Relaxed structures from a DFT study of F on O's site in ZrO2 (P42/nmc)

They can include metastable forms and reference structures, such as a clean host or a free molecule. Learned potentials proposed many of the starting structures, and made any amorphous part.

A periodic cell (FO39Zr20, net moment 1 μB), relaxed in HSE06:
60
Lattice="3.6008 7.2017 -5.2272 3.6008 7.2017 5.2272 7.2017 -3.6008 -5.2272" pbc="T T T"
O 9.875 2.668 -8.13
O 8.083 4.453 -7.581
Zr 6.306 4.524 -6.541
Zr 9.913 4.531 -6.548
O 6.273 2.703 -5.535
O 9.949 2.727 -5.526
O 6.229 6.338 -5.516
O 9.918 6.319 -5.48
O 13.569 9.915 -5.52
O 8.165 0.999 -5.045
O 8.077 4.534 -4.982
O 8.088 8.106 -4.985
O 11.737 8.102 -4.973
O 4.49 4.459 -4.95
Zr 8.102 2.737 -3.963
Zr 8.081 -0.764 -3.866
Zr 4.518 2.637 -3.948
Zr 4.479 6.163 -3.857
Zr 8.098 6.327 -3.923
Zr 11.715 6.309 -3.908
Zr 8.08 9.896 -3.915
Zr 11.679 9.895 -3.927
O 2.722 2.693 -2.887
O 6.308 2.726 -2.921
O 9.89 2.743 -2.923
O 6.296 6.282 -2.911
O 9.894 6.272 -2.893
O 9.88 9.881 -2.915
O 6.24 -0.969 -2.808
O 6.368 9.953 -2.817
O 4.539 0.938 -2.373
O 8.118 0.921 -2.352
O 8.079 4.511 -2.366
O 8.099 8.057 -2.355
O 11.684 8.07 -2.371
O 4.49 4.539 -2.346
O 4.507 8.071 -2.339
O 8.125 11.783 -2.339
Zr 2.775 0.911 -1.368
Zr 9.842 4.482 -1.368
Zr 6.333 0.894 -1.324
Zr 2.654 4.499 -1.288
Zr 6.287 4.499 -1.318
Zr 6.29 8.097 -1.322
Zr 9.901 8.076 -1.301
Zr 6.33 11.678 -1.306
O 2.648 2.666 -0.267
O 6.319 2.693 -0.304
O 6.274 6.287 -0.298
O 9.959 6.266 -0.27
O 6.317 9.881 -0.259
O 8.113 4.486 0.243
F 0.85 0.865 0.339
O 4.482 4.478 0.273
O 4.515 8.115 0.305
O 8.123 8.056 0.252
Zr 4.508 6.295 1.302
Zr 8.133 6.261 1.298
O 6.342 6.334 2.312
O 4.511 8.104 2.965

A periodic cell (FO39Zr20, charge +1), relaxed in DD-RSH-CAM:
60
Lattice="3.6008 7.2017 -5.2272 3.6008 7.2017 5.2272 7.2017 -3.6008 -5.2272" pbc="T T T"
O 9.885 2.682 -8.124
O 8.108 4.515 -7.581
Zr 6.314 4.524 -6.545
Zr 9.914 4.511 -6.542
O 6.301 2.701 -5.544
O 9.893 2.718 -5.52
O 6.221 6.338 -5.519
O 9.915 6.316 -5.52
O 13.596 9.929 -5.512
O 8.064 4.545 -4.975
O 8.085 8.113 -4.986
O 8.108 0.949 -4.937
O 4.493 4.454 -4.938
O 11.736 8.115 -4.946
Zr 4.514 2.63 -3.951
Zr 8.117 -0.754 -3.859
Zr 8.089 2.771 -3.948
Zr 4.485 6.158 -3.855
Zr 8.09 6.335 -3.93
Zr 11.714 6.31 -3.905
Zr 8.113 9.898 -3.919
Zr 11.698 9.903 -3.921
O 6.308 -0.891 -2.906
O 2.727 2.68 -2.908
O 6.301 2.701 -2.921
O 9.881 2.72 -2.91
O 6.296 6.292 -2.908
O 9.884 6.283 -2.918
O 6.32 9.919 -2.897
O 9.905 9.903 -2.921
O 4.532 0.905 -2.365
O 8.076 4.493 -2.367
O 8.099 8.09 -2.356
O 8.119 0.854 -2.338
O 4.488 4.546 -2.337
O 4.503 8.101 -2.305
O 11.693 8.067 -2.326
O 8.111 11.737 -2.327
Zr 2.763 0.907 -1.374
Zr 9.839 4.494 -1.37
Zr 6.321 0.901 -1.312
Zr 2.668 4.499 -1.291
Zr 6.29 4.501 -1.311
Zr 6.295 8.087 -1.313
Zr 9.893 8.079 -1.316
Zr 6.334 11.706 -1.288
O 2.607 2.672 -0.284
O 6.302 2.7 -0.302
O 6.288 6.285 -0.294
O 9.983 6.265 -0.292
O 6.314 9.884 -0.295
O 8.118 4.487 0.243
O 4.464 4.485 0.28
O 4.5 8.104 0.327
O 8.139 8.057 0.253
F 0.897 0.9 0.417
Zr 4.497 6.295 1.317
Zr 8.114 6.264 1.294
O 6.322 6.32 2.311
O 4.5 8.102 2.986

A periodic cell (FO39Zr20, charge -1), relaxed in DD-RSH-CAM:
60
Lattice="3.6008 7.2017 -5.2272 3.6008 7.2017 5.2272 7.2017 -3.6008 -5.2272" pbc="T T T"
O 10.11 2.868 -7.966
O 8.246 4.558 -7.641
Zr 6.351 4.448 -6.699
Zr 9.975 4.51 -6.414
O 6.679 2.616 -5.862
O 9.83 2.654 -5.489
O 6.285 6.212 -5.492
O 9.856 6.404 -5.506
O 13.663 9.946 -5.425
O 4.764 4.217 -5.131
O 11.503 8.298 -5.125
O 8.132 0.804 -4.993
O 8.16 4.534 -5.005
O 7.99 8.081 -4.983
F 4.717 8.006 -4.581
Zr 8.039 2.692 -4.09
Zr 8.19 9.943 -4.072
Zr 4.476 5.888 -3.998
Zr 8.087 6.307 -3.985
Zr 11.7 6.539 -4.039
Zr 4.261 2.628 -3.861
Zr 8.196 -0.845 -3.752
Zr 11.985 9.897 -3.849
O 6.263 2.404 -3.202
O 9.981 10.163 -3.207
O 6.303 -0.767 -2.94
O 9.768 2.712 -2.861
O 9.93 6.202 -2.856
O 6.463 9.877 -2.87
O 2.515 2.464 -2.788
O 6.245 6.356 -2.848
O 7.939 4.471 -2.451
O 4.417 0.839 -2.412
O 8.2 0.77 -2.364
O 4.521 4.352 -2.426
O 8.251 8.082 -2.426
O 11.696 8.162 -2.432
O 8.066 11.79 -2.363
O 4.566 8.457 -2.06
Zr 6.317 0.934 -1.469
Zr 9.733 4.438 -1.448
Zr 6.459 8.115 -1.421
Zr 2.735 0.847 -1.274
Zr 2.689 4.476 -1.305
Zr 6.257 4.639 -1.255
Zr 9.961 7.913 -1.253
Zr 6.348 11.684 -1.226
O 5.947 2.747 -0.608
O 2.672 2.683 -0.263
O 10.012 6.122 -0.245
O 6.269 6.406 -0.248
O 6.208 9.83 -0.225
O 8.051 4.451 0.155
O 4.45 4.595 0.219
O 8.198 8.084 0.169
O 4.237 8.147 0.559
Zr 8.123 6.258 1.305
Zr 4.433 6.344 1.436
O 6.335 6.214 2.302
O 4.458 7.748 3.235

A periodic cell (FO39Zr20, net moment 1 μB), relaxed in DD-RSH-CAM:
60
Lattice="3.6008 7.2017 -5.2272 3.6008 7.2017 5.2272 7.2017 -3.6008 -5.2272" pbc="T T T"
O 9.869 2.664 -8.149
O 8.078 4.444 -7.57
Zr 6.307 4.522 -6.535
Zr 9.911 4.535 -6.546
O 6.268 2.696 -5.547
O 9.958 2.732 -5.543
O 6.231 6.337 -5.53
O 9.919 6.319 -5.491
O 13.564 9.911 -5.539
O 8.191 1.006 -5.048
O 8.074 4.53 -4.969
O 8.087 8.102 -4.969
O 11.736 8.1 -4.961
O 4.49 4.458 -4.936
Zr 8.104 2.733 -3.965
Zr 8.081 -0.771 -3.87
Zr 4.515 2.637 -3.945
Zr 4.477 6.16 -3.856
Zr 8.103 6.325 -3.923
Zr 11.713 6.311 -3.908
Zr 8.073 9.893 -3.923
Zr 11.671 9.893 -3.932
O 2.72 2.689 -2.898
O 6.308 2.729 -2.936
O 9.893 2.754 -2.937
O 6.298 6.278 -2.925
O 9.895 6.269 -2.903
O 9.872 9.881 -2.93
O 6.232 -0.99 -2.807
O 6.379 9.977 -2.815
O 4.546 0.944 -2.363
O 8.079 4.513 -2.353
O 11.681 8.067 -2.361
O 8.116 0.924 -2.343
O 4.489 4.55 -2.338
O 4.507 8.06 -2.318
O 8.094 8.05 -2.342
O 8.128 11.795 -2.324
Zr 2.78 0.914 -1.364
Zr 9.846 4.481 -1.368
Zr 6.333 0.894 -1.315
Zr 2.653 4.506 -1.287
Zr 6.284 4.499 -1.321
Zr 6.287 8.098 -1.317
Zr 9.899 8.074 -1.307
Zr 6.33 11.675 -1.302
O 2.659 2.669 -0.285
O 6.323 2.694 -0.32
O 6.273 6.287 -0.312
O 9.946 6.27 -0.284
O 6.321 9.881 -0.267
O 4.486 4.48 0.288
O 8.111 4.487 0.256
O 4.52 8.119 0.324
O 8.127 8.059 0.265
F 0.828 0.851 0.353
Zr 4.509 6.298 1.295
Zr 8.137 6.262 1.297
O 6.345 6.338 2.3
O 4.517 8.107 2.98

A periodic cell (FO39Zr20, net moment 1 μB), relaxed in HSE06:
60
Lattice="3.6008 7.2017 -5.2272 3.6008 7.2017 5.2272 7.2017 -3.6008 -5.2272" pbc="T T T"
O 9.842 2.641 -8.045
O 8.11 4.547 -7.585
Zr 6.307 4.529 -6.531
Zr 9.917 4.505 -6.547
O 6.333 2.703 -5.534
O 9.885 2.722 -5.485
O 6.245 6.333 -5.496
O 9.931 6.317 -5.524
O 13.555 9.936 -5.495
O 4.422 4.402 -5.052
O 8.111 0.942 -4.95
O 8.083 4.547 -4.978
O 8.092 8.117 -4.984
O 11.719 8.126 -4.952
Zr 4.501 2.667 -3.963
Zr 8.126 -0.764 -3.857
Zr 8.084 2.766 -3.949
Zr 4.532 6.161 -3.871
Zr 8.065 6.341 -3.932
Zr 11.696 6.307 -3.929
Zr 8.131 9.912 -3.928
Zr 11.733 9.912 -3.92
O 6.303 -0.878 -2.91
O 2.712 2.651 -2.923
O 6.293 2.669 -2.92
O 9.879 2.709 -2.887
O 9.857 6.267 -2.915
O 6.332 9.938 -2.904
O 9.931 9.926 -2.915
O 6.361 6.385 -2.803
O 4.525 0.888 -2.366
O 4.485 4.479 -2.356
O 8.06 4.461 -2.377
O 8.124 8.156 -2.354
O 8.123 11.736 -2.373
O 8.113 0.858 -2.348
O 11.68 8.015 -2.339
O 4.495 8.136 -2.334
Zr 2.759 0.92 -1.366
Zr 9.823 4.486 -1.364
Zr 6.319 0.903 -1.319
Zr 2.673 4.529 -1.302
Zr 6.269 4.506 -1.32
Zr 6.289 8.071 -1.317
Zr 9.898 8.079 -1.311
Zr 6.348 11.704 -1.288
O 2.639 2.69 -0.296
O 6.283 2.709 -0.304
O 6.285 6.283 -0.251
O 9.974 6.265 -0.289
O 6.248 9.875 -0.299
O 8.113 4.498 0.241
O 8.127 8.072 0.245
F 0.959 0.934 0.344
O 4.466 4.502 0.253
O 4.483 8.087 0.309
Zr 4.49 6.292 1.32
Zr 8.102 6.277 1.303
O 6.309 6.332 2.335
O 4.488 8.099 2.967

A periodic cell (FO39Zr20, net moment 1 μB), relaxed in DD-RSH-CAM:
60
Lattice="3.6008 7.2017 -5.2272 3.6008 7.2017 5.2272 7.2017 -3.6008 -5.2272" pbc="T T T"
O 9.834 2.623 -8.05
O 8.116 4.552 -7.572
Zr 6.313 4.529 -6.538
Zr 9.921 4.508 -6.54
O 6.331 2.707 -5.55
O 9.883 2.723 -5.495
O 6.255 6.327 -5.507
O 9.934 6.316 -5.538
O 13.545 9.941 -5.505
O 4.409 4.403 -5.037
O 8.082 4.545 -4.965
O 8.093 8.116 -4.97
O 8.111 0.943 -4.939
O 11.715 8.127 -4.938
Zr 4.5 2.669 -3.96
Zr 8.129 -0.759 -3.854
Zr 8.085 2.766 -3.948
Zr 4.522 6.172 -3.872
Zr 8.061 6.341 -3.935
Zr 11.693 6.307 -3.93
Zr 8.135 9.911 -3.93
Zr 11.736 9.914 -3.926
O 6.305 -0.873 -2.925
O 2.71 2.638 -2.94
O 6.293 2.663 -2.937
O 9.877 2.712 -2.898
O 9.851 6.26 -2.929
O 6.336 9.943 -2.919
O 9.937 9.931 -2.932
O 6.359 6.395 -2.817
O 4.524 0.884 -2.351
O 8.049 4.458 -2.364
O 8.127 11.739 -2.361
O 8.115 0.852 -2.334
O 4.49 4.475 -2.349
O 11.678 8.002 -2.323
O 4.493 8.142 -2.318
O 8.128 8.163 -2.341
Zr 2.756 0.921 -1.365
Zr 9.817 4.486 -1.369
Zr 6.319 0.901 -1.324
Zr 2.673 4.532 -1.303
Zr 6.263 4.505 -1.314
Zr 6.293 8.066 -1.321
Zr 9.898 8.078 -1.309
Zr 6.354 11.698 -1.284
O 2.647 2.693 -0.312
O 6.277 2.709 -0.32
O 6.286 6.284 -0.262
O 9.974 6.262 -0.302
O 6.239 9.871 -0.315
O 4.469 4.505 0.266
O 8.11 4.501 0.254
O 4.478 8.085 0.326
O 8.128 8.074 0.257
F 0.984 0.941 0.358
Zr 4.49 6.292 1.324
Zr 8.104 6.28 1.307
O 6.31 6.333 2.324
O 4.486 8.094 2.986
